Relaxed structures: Ga

Films of Ga were cut with (001), (100), (110) or (101) faces. Each has the bulk's composition, and bare surfaces. The in-plane lattice was held at the bulk's, and all atoms relaxed.

Ga (I4/mmm), relaxed in LDA (our DFT code):
{"group": "I4/mmm", "cell": {"a": 2.774, "c": 4.446}, "sites": [["Ga", "2a", 0, 0, 0]]}

Ga (I4/mmm), relaxed in OFR2 (VASP):
{"group": "I4/mmm", "cell": {"a": 2.784, "c": 4.496}, "sites": [["Ga", "2a", 0, 0, 0]]}

The (001) surface of Ga (I4/mmm), 11.2 Å film, relaxed in r2SCAN (our DFT code):
5
Lattice="2.8099 0 0 0 2.8099 0 0 0 21.9679" pbc="T T F"
Ga 1.405 1.405 6.681
Ga 0 0 8.833
Ga 1.405 1.405 10.984
Ga 0 0 13.135
Ga 1.405 1.405 15.287

The (001) surface of Ga (I4/mmm), 11.2 Å film, relaxed in PBEsol (GPAW):
5
Lattice="2.8198 0 0 0 2.8198 0 0 0 21.9679" pbc="T T F"
Ga 1.41 1.41 6.69
Ga 0 0 8.837
Ga 1.41 1.41 10.984
Ga 0 0 13.131
Ga 1.41 1.41 15.278

The (001) surface of Ga (I4/mmm), 11.2 Å film, relaxed in LDA (our DFT code):
5
Lattice="2.7735 0 0 0 2.7735 0 0 0 21.9679" pbc="T T F"
Ga 1.387 1.387 6.745
Ga 0 0 8.864
Ga 1.387 1.387 10.984
Ga 0 0 13.104
Ga 1.387 1.387 15.223

The (100) surface of Ga (I4/mmm), 11.2 Å film, relaxed in r2SCAN (our DFT code):
8
Lattice="2.8099 0 0 0 4.5194 0 0 0 22.8317" pbc="T T F"
Ga 1.405 2.26 6.575
Ga 0 0 7.742
Ga 1.405 2.26 9.373
Ga 0 0 10.627
Ga 1.405 2.26 12.205
Ga 0 0 13.459
Ga 1.405 2.26 15.09
Ga 0 0 16.257

The (100) surface of Ga (I4/mmm), 11.2 Å film, relaxed in PBEsol (GPAW):
8
Lattice="2.8198 0 0 0 4.4825 0 0 0 22.8317" pbc="T T F"
Ga 1.41 2.241 6.543
Ga 0 0 7.76
Ga 1.41 2.241 9.34
Ga 0 0 10.65
Ga 1.41 2.241 12.181
Ga 0 0 13.492
Ga 1.41 2.241 15.072
Ga 0 0 16.288

The (100) surface of Ga (I4/mmm), 11.2 Å film, relaxed in LDA (our DFT code):
8
Lattice="2.7735 0 0 0 4.4458 0 0 0 22.8317" pbc="T T F"
Ga 1.387 2.223 6.659
Ga 0 0 7.797
Ga 1.387 2.223 9.402
Ga 0 0 10.641
Ga 1.387 2.223 12.191
Ga 0 0 13.43
Ga 1.387 2.223 15.035
Ga 0 0 16.172

The (100) surface of Ga (I4/mmm), 11.2 Å film, relaxed in OFR2 (VASP):
8
Lattice="2.7837 0 0 0 4.4964 0 0 0 22.8317" pbc="T T F"
Ga 1.392 2.248 6.575
Ga 0 0 7.745
Ga 1.392 2.248 9.374
Ga 0 0 10.636
Ga 1.392 2.248 12.196
Ga 0 0 13.457
Ga 1.392 2.248 15.087
Ga 0 0 16.256

The (110) surface of Ga (I4/mmm), 9.9 Å film, relaxed in r2SCAN (our DFT code):
5
Lattice="3.009 -0.0113 0 -0.3738 2.9857 0 0 0 20.9452" pbc="T T F"
Ga 1.318 1.487 6.428
Ga 0 0 8.476
Ga 1.318 1.487 10.473
Ga 0 0 12.469
Ga 1.318 1.487 14.517

The (110) surface of Ga (I4/mmm), 9.9 Å film, relaxed in PBEsol (GPAW):
5
Lattice="2.9998 0.0062 0 -0.3553 2.9787 0 0 0 20.9452" pbc="T T F"
Ga 1.322 1.492 6.428
Ga 0 0 8.478
Ga 1.322 1.492 10.473
Ga 0 0 12.468
Ga 1.322 1.492 14.517

The (110) surface of Ga (I4/mmm), 9.9 Å film, relaxed in LDA (our DFT code):
5
Lattice="2.9643 -0.0061 0 -0.3633 2.942 0 0 0 20.9452" pbc="T T F"
Ga 1.301 1.468 6.492
Ga 0 0 8.507
Ga 1.301 1.468 10.473
Ga 0 0 12.438
Ga 1.301 1.468 14.454

The (101) surface of Ga (I4/mmm), 9.5 Å film, relaxed in r2SCAN (our DFT code):
4
Lattice="3.009 0.0068 0 -1.3176 2.4818 0 0 0 20.1415" pbc="T T F"
Ga 0.705 1.965 6.659
Ga 2.202 1.169 8.953
Ga 0.575 0.305 11.189
Ga 0.755 1.991 13.482

The (101) surface of Ga (I4/mmm), 9.5 Å film, relaxed in PBEsol (GPAW):
4
Lattice="2.9998 -0.0037 0 -1.3222 2.4906 0 0 0 20.1415" pbc="T T F"
Ga 0.661 1.947 6.644
Ga 2.167 1.151 8.945
Ga 0.596 0.316 11.196
Ga 0.78 2.01 13.497

The (101) surface of Ga (I4/mmm), 9.5 Å film, relaxed in LDA (our DFT code):
4
Lattice="2.9644 0.0037 0 -1.3005 2.4497 0 0 0 20.1415" pbc="T T F"
Ga 0.666 1.923 6.705
Ga 2.155 1.144 8.966
Ga 0.579 0.307 11.175
Ga 0.768 1.978 13.437

The (101) surface of Ga (I4/mmm), 9.5 Å film, relaxed in OFR2 (VASP):
4
Lattice="2.9881 0.0105 0 -1.3053 2.4587 0 0 0 20.1415" pbc="T T F"
Ga 0.711 1.953 6.664
Ga 2.197 1.167 8.953
Ga 0.562 0.298 11.188
Ga 0.743 1.97 13.477
